Relaxed structures: In2Al2STe3

Biaxial strain was applied to In2Al2STe3 in the (0001) plane. Positive strain is tensile. Indices refer to the conventional cell of the ordered crystal (P3m1). The atoms and the rest of the lattice relaxed, so that the only stress is the imposed one.

In2Al2STe3 (P3m1), relaxed in HSE06+D3 (VASP):
{"group": "P3m1", "cell": {"a": 4.085, "c": 17.499}, "sites": [["Al", "1b", "1/3", "2/3", 0.1829], ["Al", "1b", "1/3", "2/3", 0.3291], ["In", "1c", "2/3", "1/3", 0.6579], ["In", "1c", "2/3", "1/3", 0.8172], ["S", "1b", "1/3", "2/3", 0.599], ["Te", "1b", "1/3", "2/3", 0.9022], ["Te", "1c", "2/3", "1/3", 0.1112], ["Te", "1c", "2/3", "1/3", 0.4005]]}

In2Al2STe3 (P3m1), -1% biaxial strain in the (0001) plane, relaxed in HSE06+D3 (VASP):
{"group": "P3m1", "cell": {"a": 4.044, "c": 17.596}, "sites": [["Al", "1b", "1/3", "2/3", 0.1832], ["Al", "1b", "1/3", "2/3", 0.3286], ["In", "1c", "2/3", "1/3", 0.6586], ["In", "1c", "2/3", "1/3", 0.8169], ["S", "1b", "1/3", "2/3", 0.5986], ["Te", "1b", "1/3", "2/3", 0.9027], ["Te", "1c", "2/3", "1/3", 0.1107], ["Te", "1c", "2/3", "1/3", 0.4007]]}

In2Al2STe3 (P3m1), -1% biaxial strain in the (0001) plane, relaxed in rev-vdW-DF2 (VASP):
{"group": "P3m1", "cell": {"a": 4.069, "c": 17.243}, "sites": [["Al", "1b", "1/3", "2/3", 0.1818], ["Al", "1b", "1/3", "2/3", 0.3307], ["In", "1c", "2/3", "1/3", 0.6561], ["In", "1c", "2/3", "1/3", 0.8186], ["S", "1b", "1/3", "2/3", 0.5926], ["Te", "1b", "1/3", "2/3", 0.9083], ["Te", "1c", "2/3", "1/3", 0.106], ["Te", "1c", "2/3", "1/3", 0.4059]]}

In2Al2STe3 (P3m1), -1% biaxial strain in the (0001) plane, relaxed in r2SCAN+D3(BJ) (VASP):
{"group": "P3m1", "cell": {"a": 4.047, "c": 17.322}, "sites": [["Al", "1b", "1/3", "2/3", 0.1828], ["Al", "1b", "1/3", "2/3", 0.3303], ["In", "1c", "2/3", "1/3", 0.6567], ["In", "1c", "2/3", "1/3", 0.8173], ["S", "1b", "1/3", "2/3", 0.5951], ["Te", "1b", "1/3", "2/3", 0.9051], ["Te", "1c", "2/3", "1/3", 0.1089], ["Te", "1c", "2/3", "1/3", 0.4037]]}

In2Al2STe3 (P3m1), +1% biaxial strain in the (0001) plane, relaxed in HSE06+D3 (VASP):
{"group": "P3m1", "cell": {"a": 4.126, "c": 17.375}, "sites": [["Al", "1b", "1/3", "2/3", 0.183], ["Al", "1b", "1/3", "2/3", 0.3301], ["In", "1c", "2/3", "1/3", 0.6566], ["In", "1c", "2/3", "1/3", 0.8172], ["S", "1b", "1/3", "2/3", 0.5989], ["Te", "1b", "1/3", "2/3", 0.9016], ["Te", "1c", "2/3", "1/3", 0.1118], ["Te", "1c", "2/3", "1/3", 0.4008]]}

In2Al2STe3 (P3m1), +1% biaxial strain in the (0001) plane, relaxed in rev-vdW-DF2 (VASP):
{"group": "P3m1", "cell": {"a": 4.152, "c": 17.028}, "sites": [["Al", "1b", "1/3", "2/3", 0.181], ["Al", "1b", "1/3", "2/3", 0.3318], ["In", "1c", "2/3", "1/3", 0.6546], ["In", "1c", "2/3", "1/3", 0.8195], ["S", "1b", "1/3", "2/3", 0.5934], ["Te", "1b", "1/3", "2/3", 0.9077], ["Te", "1c", "2/3", "1/3", 0.1065], ["Te", "1c", "2/3", "1/3", 0.4056]]}

In2Al2STe3 (P3m1), +1% biaxial strain in the (0001) plane, relaxed in r2SCAN+D3(BJ) (VASP):
{"group": "P3m1", "cell": {"a": 4.129, "c": 17.104}, "sites": [["Al", "1b", "1/3", "2/3", 0.1823], ["Al", "1b", "1/3", "2/3", 0.3317], ["In", "1c", "2/3", "1/3", 0.6549], ["In", "1c", "2/3", "1/3", 0.8178], ["S", "1b", "1/3", "2/3", 0.5956], ["Te", "1b", "1/3", "2/3", 0.9042], ["Te", "1c", "2/3", "1/3", 0.1098], ["Te", "1c", "2/3", "1/3", 0.4037]]}

In2Al2STe3 (P3m1), +2% biaxial strain in the (0001) plane, relaxed in HSE06+D3 (VASP):
{"group": "P3m1", "cell": {"a": 4.167, "c": 17.273}, "sites": [["Al", "1b", "1/3", "2/3", 0.1829], ["Al", "1b", "1/3", "2/3", 0.3309], ["In", "1c", "2/3", "1/3", 0.6557], ["In", "1c", "2/3", "1/3", 0.8173], ["S", "1b", "1/3", "2/3", 0.5991], ["Te", "1b", "1/3", "2/3", 0.9008], ["Te", "1c", "2/3", "1/3", 0.1125], ["Te", "1c", "2/3", "1/3", 0.4008]]}

In2Al2STe3 (P3m1), +2% biaxial strain in the (0001) plane, relaxed in rev-vdW-DF2 (VASP):
{"group": "P3m1", "cell": {"a": 4.193, "c": 16.908}, "sites": [["Al", "1b", "1/3", "2/3", 0.1805], ["Al", "1b", "1/3", "2/3", 0.3323], ["In", "1c", "2/3", "1/3", 0.6538], ["In", "1c", "2/3", "1/3", 0.82], ["S", "1b", "1/3", "2/3", 0.5938], ["Te", "1b", "1/3", "2/3", 0.9075], ["Te", "1c", "2/3", "1/3", 0.1066], ["Te", "1c", "2/3", "1/3", 0.4054]]}

In2Al2STe3 (P3m1), +2% biaxial strain in the (0001) plane, relaxed in r2SCAN+D3(BJ) (VASP):
{"group": "P3m1", "cell": {"a": 4.169, "c": 16.99}, "sites": [["Al", "1b", "1/3", "2/3", 0.182], ["Al", "1b", "1/3", "2/3", 0.3324], ["In", "1c", "2/3", "1/3", 0.654], ["In", "1c", "2/3", "1/3", 0.8182], ["S", "1b", "1/3", "2/3", 0.5959], ["Te", "1b", "1/3", "2/3", 0.9037], ["Te", "1c", "2/3", "1/3", 0.1102], ["Te", "1c", "2/3", "1/3", 0.4037]]}

In2Al2STe3 (P3m1), +2% biaxial strain in the (0001) plane, other dimensions held, relaxed in HSE06+D3 (VASP):
{"group": "P3m1", "cell": {"a": 4.167, "c": 17.495}, "sites": [["Al", "1b", "1/3", "2/3", 0.184], ["Al", "1b", "1/3", "2/3", 0.3303], ["In", "1c", "2/3", "1/3", 0.6564], ["In", "1c", "2/3", "1/3", 0.8162], ["S", "1b", "1/3", "2/3", 0.6004], ["Te", "1b", "1/3", "2/3", 0.8988], ["Te", "1c", "2/3", "1/3", 0.1144], ["Te", "1c", "2/3", "1/3", 0.3995]]}

In2Al2STe3 (P3m1), +2% biaxial strain in the (0001) plane, other dimensions held, relaxed in rev-vdW-DF2 (VASP):
{"group": "P3m1", "cell": {"a": 4.193, "c": 17.137}, "sites": [["Al", "1b", "1/3", "2/3", 0.1811], ["Al", "1b", "1/3", "2/3", 0.3313], ["In", "1c", "2/3", "1/3", 0.655], ["In", "1c", "2/3", "1/3", 0.8194], ["S", "1b", "1/3", "2/3", 0.5956], ["Te", "1b", "1/3", "2/3", 0.9059], ["Te", "1c", "2/3", "1/3", 0.108], ["Te", "1c", "2/3", "1/3", 0.4037]]}

In2Al2STe3 (P3m1), +2% biaxial strain in the (0001) plane, other dimensions held, relaxed in r2SCAN+D3(BJ) (VASP):
{"group": "P3m1", "cell": {"a": 4.169, "c": 17.214}, "sites": [["Al", "1b", "1/3", "2/3", 0.1829], ["Al", "1b", "1/3", "2/3", 0.3316], ["In", "1c", "2/3", "1/3", 0.6549], ["In", "1c", "2/3", "1/3", 0.8173], ["S", "1b", "1/3", "2/3", 0.5973], ["Te", "1b", "1/3", "2/3", 0.9019], ["Te", "1c", "2/3", "1/3", 0.1118], ["Te", "1c", "2/3", "1/3", 0.4022]]}
